Relaxed structures: FeCo2Ni

Films of FeCo2Ni with (11-20) faces were cut to different thicknesses. Each has the bulk's composition, and bare surfaces. The in-plane lattice was held at the bulk's, and all atoms relaxed.

FeCo2Ni (R3m), spin-polarized, relaxed in r2SCAN:
{"group": "R3m", "cell": {"a": 2.493, "c": 24.472}, "sites": [["Co", "3a", 0, 0, 0.4982], ["Co", "3a", 0, 0, 0.7506], ["Fe", "3a", 0, 0, 0.2507], ["Ni", "3a", 0, 0, 0.0005]]}

The (11-20) surface of FeCo2Ni (R3m), 3.7 Å film, spin-polarized, relaxed in PBEsol:
12
Lattice="8.2094 0.0001 0 -0.7373 4.197 0 0 0 15.4602" pbc="T T F"
Co 4.078 0.025 6.619
Co 1.882 1.038 6.615
Ni -0.343 2.087 6.579
Fe 5.602 3.139 6.55
Fe 5.997 1.058 7.73
Co 3.696 2.109 7.73
Co 1.491 3.168 7.73
Ni 7.475 4.171 7.73
Co 4.078 0.025 8.842
Co 1.882 1.038 8.845
Ni -0.343 2.087 8.881
Fe 5.602 3.139 8.91

The (11-20) surface of FeCo2Ni (R3m), 3.7 Å film, spin-polarized, relaxed in r2SCAN:
12
Lattice="8.2856 -0.0062 0 -0.7474 4.2541 0 0 0 15.4602" pbc="T T F"
Fe 5.647 3.125 6.506
Co 4.142 0.109 6.618
Co 1.897 1.063 6.634
Ni -0.345 2.063 6.588
Fe 6.07 1.028 7.73
Co 3.726 2.255 7.73
Co 1.463 3.212 7.73
Ni 7.519 4.149 7.73
Co 4.142 0.109 8.842
Co 1.897 1.063 8.826
Ni -0.345 2.063 8.872
Fe 5.647 3.125 8.954

The (11-20) surface of FeCo2Ni (R3m), 4.9 Å film, spin-polarized, relaxed in PBEsol:
16
Lattice="8.2094 0.0001 0 -0.7373 4.197 0 0 0 16.6904" pbc="T T F"
Fe 5.587 3.128 6.488
Ni -0.346 2.078 6.619
Co 4.089 0.053 6.663
Co 1.871 1.038 6.653
Fe 5.995 1.045 7.687
Co 3.72 2.137 7.665
Co 1.52 3.147 7.693
Ni 7.453 4.162 7.654
Co 4.088 0.039 9.025
Co 1.889 1.048 8.997
Ni 7.822 2.063 9.036
Fe 5.626 3.144 9.004
Co 3.72 2.152 10.028
Co 1.502 3.136 10.037
Ni -0.715 4.176 10.071
Fe 5.955 1.03 10.202

The (11-20) surface of FeCo2Ni (R3m), 4.9 Å film, spin-polarized, relaxed in r2SCAN:
16
Lattice="8.2856 -0.0062 0 -0.7474 4.2541 0 0 0 16.6904" pbc="T T F"
Fe 5.596 3.047 6.394
Co 4.184 0.191 6.602
Ni -0.334 2.044 6.635
Co 1.901 1.098 6.69
Ni 7.509 4.132 7.597
Fe 6.079 0.961 7.678
Co 3.728 2.294 7.654
Co 1.491 3.225 7.688
Co 4.101 0.167 9.036
Co 1.865 1.098 9.002
Fe 5.705 3.088 9.012
Ni 7.882 2.005 9.093
Co 1.527 3.226 10.001
Co 3.811 2.318 10.089
Ni -0.708 4.171 10.055
Fe 5.97 0.919 10.296

The (11-20) surface of FeCo2Ni (R3m), 6.2 Å film, spin-polarized, relaxed in PBEsol:
20
Lattice="8.2094 0.0001 0 -0.7373 4.197 0 0 0 17.9205" pbc="T T F"
Fe 5.6 3.142 6.491
Co 4.08 0.021 6.629
Co 1.878 1.042 6.635
Ni -0.344 2.083 6.603
Fe 5.98 1.052 7.66
Co 3.707 2.119 7.692
Co 1.513 3.165 7.703
Ni 7.466 4.164 7.689
Co 4.08 0.02 8.96
Co 1.899 1.046 8.96
Ni 7.842 2.08 8.96
Fe 5.612 3.148 8.96
Co 3.707 2.119 10.229
Co 1.513 3.165 10.217
Ni 7.466 4.164 10.231
Fe 5.98 1.052 10.26
Co 4.08 0.021 11.291
Co 1.878 1.042 11.285
Ni -0.344 2.083 11.318
Fe 5.6 3.142 11.43

The (11-20) surface of FeCo2Ni (R3m), 6.2 Å film, spin-polarized, relaxed in r2SCAN:
20
Lattice="8.2856 -0.0062 0 -0.7474 4.2541 0 0 0 17.9205" pbc="T T F"
Fe 5.641 3.102 6.368
Co 4.159 0.146 6.577
Ni -0.344 2.063 6.601
Co 1.884 1.078 6.677
Fe 6.066 0.991 7.628
Co 3.748 2.282 7.625
Co 1.48 3.209 7.726
Ni 7.507 4.139 7.665
Co 4.11 0.115 8.96
Co 1.934 1.083 8.96
Ni -0.36 2.055 8.96
Fe 5.648 3.083 8.96
Co 1.48 3.209 10.195
Fe 6.066 0.991 10.292
Co 3.748 2.282 10.296
Ni 7.507 4.139 10.255
Co 1.884 1.078 11.244
Co 4.159 0.146 11.344
Ni -0.344 2.063 11.32
Fe 5.641 3.102 11.552

The (11-20) surface of FeCo2Ni (R3m), 7.4 Å film, spin-polarized, relaxed in PBEsol:
24
Lattice="8.2094 0.0001 0 -0.7373 4.197 0 0 0 19.1506" pbc="T T F"
Fe 5.604 3.138 6.498
Co 1.871 1.037 6.646
Ni -0.343 2.089 6.61
Co 4.089 0.025 6.656
Fe 5.991 1.054 7.674
Co 3.701 2.114 7.678
Co 1.507 3.16 7.696
Ni 7.469 4.172 7.695
Fe 5.603 3.138 8.936
Co 4.073 0.019 8.981
Co 1.897 1.05 8.966
Ni -0.366 2.088 8.98
Fe 5.972 1.04 10.215
Co 3.704 2.117 10.17
Co 1.529 3.148 10.185
Ni -0.734 4.186 10.171
Co 4.07 0.015 11.472
Co 1.876 1.062 11.455
Ni 7.837 2.074 11.456
Fe 5.623 3.153 11.477
Co 3.72 2.124 12.495
Co 1.503 3.136 12.505
Ni -0.712 4.187 12.541
Fe 5.972 1.039 12.653

The (11-20) surface of FeCo2Ni (R3m), 7.4 Å film, spin-polarized, relaxed in r2SCAN:
24
Lattice="8.2856 -0.0062 0 -0.7474 4.2541 0 0 0 19.1506" pbc="T T F"
Fe 5.618 3.09 6.353
Co 4.136 0.146 6.573
Ni -0.351 2.089 6.615
Co 1.872 1.094 6.683
Fe 6.068 0.979 7.597
Co 3.74 2.259 7.609
Co 1.492 3.231 7.7
Ni 7.516 4.162 7.671
Fe 5.669 3.073 8.932
Co 4.124 0.105 8.952
Co 1.932 1.082 8.99
Ni -0.356 2.053 8.981
Fe 6.043 0.946 10.218
Co 3.75 2.232 10.198
Co 1.558 3.209 10.16
Ni -0.729 4.18 10.17
Co 4.114 0.132 11.542
Co 1.865 1.103 11.45
Ni 7.89 2.035 11.479
Fe 5.695 3.106 11.554
Co 1.498 3.222 12.467
Ni -0.725 4.216 12.536
Co 3.762 2.273 12.578
Fe 5.992 0.963 12.797
